Relaxed structures: In

In pure In, a fraction x of the In atoms was replaced by Sn. Every composition used one cell of 4 atoms, and the atoms and the lattice relaxed.

In (Im-3m), relaxed in MS2 (GPAW):
{"group": "Im-3m", "cell": {"a": 3.702}, "sites": [["In", "2a", 0, 0, 0]]}

In (Im-3m), relaxed in PBE+D3 (CP2K):
{"group": "Im-3m", "cell": {"a": 3.784}, "sites": [["In", "2a", 0, 0, 0]]}

In3Sn (Fm-3m), unstable to distortion according to a learned potential, relaxed in r2SCAN (VASP):
{"group": "Fm-3m", "cell": {"a": 7.553}, "sites": [["In", "4b", 0, 0, 0.5], ["In", "8c", 0.25, 0.25, 0.25], ["Sn", "4a", 0, 0, 0]]}

In3Sn (Fm-3m), unstable to distortion according to a learned potential, relaxed in PBEsol (VASP):
{"group": "Fm-3m", "cell": {"a": 7.468}, "sites": [["In", "4b", 0, 0, 0.5], ["In", "8c", 0.25, 0.25, 0.25], ["Sn", "4a", 0, 0, 0]]}

In3Sn (Fm-3m), unstable to distortion according to a learned potential, relaxed in PBE (GPAW):
{"group": "Fm-3m", "cell": {"a": 7.616}, "sites": [["In", "4b", 0, 0, 0.5], ["In", "8c", 0.25, 0.25, 0.25], ["Sn", "4a", 0, 0, 0]]}

In3Sn (Fm-3m), unstable to distortion according to a learned potential, relaxed in PBE+D3 (CP2K):
{"group": "Fm-3m", "cell": {"a": 7.589}, "sites": [["In", "4b", 0, 0, 0.5], ["In", "8c", 0.25, 0.25, 0.25], ["Sn", "4a", 0, 0, 0]]}

InSn (Pm-3m), relaxed in r2SCAN (VASP):
{"group": "Pm-3m", "cell": {"a": 3.767}, "sites": [["In", "1b", 0.5, 0.5, 0.5], ["Sn", "1a", 0, 0, 0]]}

InSn (Pm-3m), relaxed in PBEsol (VASP):
{"group": "Pm-3m", "cell": {"a": 3.726}, "sites": [["In", "1b", 0.5, 0.5, 0.5], ["Sn", "1a", 0, 0, 0]]}

InSn (Pm-3m), relaxed in PBE (GPAW):
{"group": "Pm-3m", "cell": {"a": 3.8}, "sites": [["In", "1b", 0.5, 0.5, 0.5], ["Sn", "1a", 0, 0, 0]]}

InSn (Pm-3m), relaxed in MS2 (GPAW):
{"group": "Pm-3m", "cell": {"a": 3.708}, "sites": [["In", "1b", 0.5, 0.5, 0.5], ["Sn", "1a", 0, 0, 0]]}

InSn (Pm-3m), relaxed in PBE+D3 (CP2K):
{"group": "Pm-3m", "cell": {"a": 3.792}, "sites": [["In", "1b", 0.5, 0.5, 0.5], ["Sn", "1a", 0, 0, 0]]}

InSn3 (Fm-3m), unstable to distortion according to a learned potential, relaxed in PBE (GPAW) (doubtful: the k-mesh, or the interpolation on it, may be too coarse):
{"group": "Fm-3m", "cell": {"a": 7.633}, "sites": [["In", "4b", 0, 0, 0.5], ["Sn", "4a", 0, 0, 0], ["Sn", "8c", 0.25, 0.25, 0.25]]}

InSn3 (Fm-3m), unstable to distortion according to a learned potential, relaxed in PBE+D3 (CP2K) (doubtful: the k-mesh, or the interpolation on it, may be too coarse):
{"group": "Fm-3m", "cell": {"a": 7.641}, "sites": [["In", "4b", 0, 0, 0.5], ["Sn", "4a", 0, 0, 0], ["Sn", "8c", 0.25, 0.25, 0.25]]}

Sn (Im-3m), relaxed in PBE+D3 (CP2K):
{"group": "Im-3m", "cell": {"a": 3.804}, "sites": [["Sn", "2a", 0, 0, 0]]}
